Crystal record: HgMg2SeTe2 (Imm2)

This crystal was modelled from HgZn2SeTe2 (Imm2; itself made from ZnTe by substitution) by replacing Zn by Mg.

How was it computed?
VASP relaxed the cell in PBEsol, with PBE PAW potentials (Mg, Se, Te, Hg), a 450 eV cutoff, Gaussian smearing of 0.02 eV. That geometry also served for the hybrid HSE06@PBE (GPAW). A copy was also relaxed with the machine-learned potential PET-MAD-S 1.6+D3(BJ).

Computing times, on virtual CPUs of a shared server
Method | k-points | One run
PBEsol (VASP) | 6×6×6 | not given
HSE06@PBE (GPAW) | 3×3×3 | 9.9 min on 2 CPUs
PET-MAD-S 1.6+D3(BJ) | n/a | under 1 s on 1 CPU
One run is the wall time to compute the 6-atom cell from scratch, at fixed geometry with those k-points, plus any analysis of its bands, orbitals and charges, which differs between methods.

Spin-orbit coupling is left out of the properties listed below, though the crystal holds Hg and Te.

Where are the atoms?
The crystal is orthorhombic (Imm2). Its primitive cell in extended XYZ format, in Å:
6
Lattice="0 -4.4886 0 -4.5005 0 0 2.2503 -2.2443 -9.3568" pbc="T T T"
Mg 0 -4.489 -2.947
Mg -2.25 -2.244 -6.208
Se -2.25 -4.489 -1.651
Te 0 -2.244 -4.589
Te -2.25 -4.489 -7.846
Hg -2.25 -2.244 -0.151

Hg has 2 Se at 2.70 and 2 Te at 2.80 Å.

What does the calculation predict?
Band gap (eV): PBEsol gives 0.94, HSE06@PBE gives 1.77
Formation energy (eV/atom): PBEsol gives −0.652, PET-MAD-S 1.6+D3(BJ) gives −0.833
Volume per atom (Å³): PBEsol gives 31.50, PET-MAD-S 1.6+D3(BJ) gives 31.44
Bulk modulus (GPa): PET-MAD-S 1.6+D3(BJ) gives 41
Harmonic-mean electron mass (m_e): PBEsol gives 0.109
Harmonic-mean hole mass (m_e): PBEsol gives 0.26

In PBEsol the gap is direct; the valence edge is mainly Te p.

What is known of its stability?
At 0 K, PET-MAD-S 1.6+D3(BJ) finds no imaginary vibration in a supercell of 24 atoms.